Relaxed structures: SrZn2P2

In SrZn2P2, every P atom was replaced by N or As. Each began in the structure of SrZn2P2, and the atoms and the lattice relaxed within its symmetry.

SrZn2P2 (P-3m1), relaxed in revTPSS (VASP):
{"group": "P-3m1", "cell": {"a": 4.071, "c": 7.06}, "sites": [["P", "2d", "1/3", "2/3", 0.2737], ["Sr", "1a", 0, 0, 0], ["Zn", "2d", "1/3", "2/3", 0.6258]]}

SrZn2N2 (P-3m1), relaxed in LDA (GPAW):
{"group": "P-3m1", "cell": {"a": 3.459, "c": 6.13}, "sites": [["N", "2d", "1/3", "2/3", 0.2776], ["Sr", "1a", 0, 0, 0], ["Zn", "2d", "1/3", "2/3", 0.6299]]}

SrZn2N2 (P-3m1), relaxed in revTPSS (VASP):
{"group": "P-3m1", "cell": {"a": 3.538, "c": 6.21}, "sites": [["N", "2d", "1/3", "2/3", 0.2742], ["Sr", "1a", 0, 0, 0], ["Zn", "2d", "1/3", "2/3", 0.6269]]}

SrZn2As2 (P-3m1), relaxed in LDA (GPAW):
{"group": "P-3m1", "cell": {"a": 4.134, "c": 7.11}, "sites": [["As", "2d", "1/3", "2/3", 0.271], ["Sr", "1a", 0, 0, 0], ["Zn", "2d", "1/3", "2/3", 0.6297]]}

SrZn2As2 (P-3m1), relaxed in revTPSS (VASP):
{"group": "P-3m1", "cell": {"a": 4.202, "c": 7.23}, "sites": [["As", "2d", "1/3", "2/3", 0.2705], ["Sr", "1a", 0, 0, 0], ["Zn", "2d", "1/3", "2/3", 0.6258]]}

SrZn2As2 (P-3m1), held on the lattice of SrZn2P2, relaxed in LDA (GPAW):
{"group": "P-3m1", "cell": {"a": 4.001, "c": 6.952}, "sites": [["As", "2d", "1/3", "2/3", 0.2675], ["Sr", "1a", 0, 0, 0], ["Zn", "2d", "1/3", "2/3", 0.6279]]}

SrZn2As2 (P-3m1), held on the lattice of SrZn2P2, relaxed in revTPSS (VASP):
{"group": "P-3m1", "cell": {"a": 4.071, "c": 7.062}, "sites": [["As", "2d", "1/3", "2/3", 0.2675], ["Sr", "1a", 0, 0, 0], ["Zn", "2d", "1/3", "2/3", 0.6257]]}
